Relaxed structures: CH2ClI

Hydrostatic pressure was applied to CH2ClI. The atoms and the lattice relaxed at each pressure.

CH2ClI (Pna21), relaxed in r2SCAN+D3(BJ):
{"group": "Pna2_1", "cell": {"a": 8.005, "b": 4.648, "c": 21.269}, "sites": [["C", "4a", 0.0798, 0.5043, 0.1459], ["C", "4a", 0.1981, 0.4776, 0.9457], ["Cl", "4a", 0.0001, 0.2474, 0.5904], ["Cl", "4a", 0.2088, 0.7379, 0.4999], ["H", "4a", 0.0891, 0.2946, 0.124], ["H", "4a", 0.0891, 0.3755, 0.9254], ["H", "4a", 0.1686, 0.6767, 0.9697], ["H", "4a", 0.1987, 0.583, 0.1631], ["I", "4a", 0.0807, 0.5411, 0.7268], ["I", "4a", 0.1417, 0.0907, 0.368]]}

CH2ClI (Pna21), relaxed in rVV10:
{"group": "Pna2_1", "cell": {"a": 8.009, "b": 4.533, "c": 21.156}, "sites": [["C", "4a", 0.0811, 0.5043, 0.1467], ["C", "4a", 0.1983, 0.4761, 0.9449], ["Cl", "4a", 0.0014, 0.2442, 0.5895], ["Cl", "4a", 0.2052, 0.7328, 0.5003], ["H", "4a", 0.09, 0.3665, 0.9244], ["H", "4a", 0.0913, 0.2864, 0.1252], ["H", "4a", 0.1672, 0.6817, 0.969], ["H", "4a", 0.1999, 0.5896, 0.164], ["I", "4a", 0.0823, 0.5394, 0.7292], ["I", "4a", 0.1405, 0.0968, 0.3654]]}

CH2ClI (Pna21), at 2 GPa, relaxed in r2SCAN+D3(BJ):
{"group": "Pna2_1", "cell": {"a": 7.864, "b": 4.055, "c": 21.244}, "sites": [["C", "4a", 0.1111, 0.5196, 0.1491], ["C", "4a", 0.1617, 0.4626, 0.9423], ["Cl", "4a", 0.001, 0.2613, 0.5906], ["Cl", "4a", 0.2169, 0.759, 0.5001], ["H", "4a", 0.0712, 0.2908, 0.9223], ["H", "4a", 0.1005, 0.6738, 0.9638], ["H", "4a", 0.1489, 0.2832, 0.1301], ["H", "4a", 0.2182, 0.6657, 0.1648], ["I", "4a", 0.0435, 0.5687, 0.7309], ["I", "4a", 0.1895, 0.1424, 0.3647]]}

CH2ClI (Pna21), at 2 GPa, relaxed in rVV10:
{"group": "Pna2_1", "cell": {"a": 7.815, "b": 4.099, "c": 21.168}, "sites": [["C", "4a", 0.106, 0.5091, 0.1485], ["C", "4a", 0.1693, 0.4646, 0.943], ["Cl", "4a", 0.0007, 0.2584, 0.5892], ["Cl", "4a", 0.2125, 0.7477, 0.5012], ["H", "4a", 0.0727, 0.3035, 0.9228], ["H", "4a", 0.1147, 0.6816, 0.9648], ["H", "4a", 0.1332, 0.2675, 0.1296], ["H", "4a", 0.2203, 0.6394, 0.1637], ["I", "4a", 0.054, 0.5513, 0.7323], ["I", "4a", 0.1754, 0.1305, 0.3635]]}

CH2ClI (Pna21), at 4 GPa, relaxed in r2SCAN+D3(BJ):
{"group": "Pna2_1", "cell": {"a": 7.683, "b": 3.879, "c": 20.998}, "sites": [["C", "4a", 0.118, 0.5277, 0.1493], ["C", "4a", 0.1534, 0.4622, 0.9421], ["Cl", "4a", 0.0023, 0.2592, 0.59], ["Cl", "4a", 0.2197, 0.7602, 0.5008], ["H", "4a", 0.0637, 0.2764, 0.922], ["H", "4a", 0.0871, 0.6798, 0.9634], ["H", "4a", 0.1656, 0.2866, 0.1302], ["H", "4a", 0.222, 0.6937, 0.1655], ["I", "4a", 0.0379, 0.5795, 0.7316], ["I", "4a", 0.1966, 0.1528, 0.3636]]}

CH2ClI (Pna21), at 4 GPa, relaxed in rVV10:
{"group": "Pna2_1", "cell": {"a": 7.642, "b": 3.928, "c": 21.02}, "sites": [["C", "4a", 0.1138, 0.509, 0.1488], ["C", "4a", 0.1589, 0.4606, 0.9427], ["Cl", "4a", 0.0005, 0.2626, 0.5887], ["Cl", "4a", 0.2152, 0.7521, 0.5019], ["H", "4a", 0.0664, 0.2804, 0.9223], ["H", "4a", 0.0949, 0.68, 0.964], ["H", "4a", 0.1461, 0.2578, 0.1304], ["H", "4a", 0.2285, 0.6538, 0.1634], ["I", "4a", 0.0473, 0.5549, 0.7334], ["I", "4a", 0.1858, 0.1455, 0.363]]}
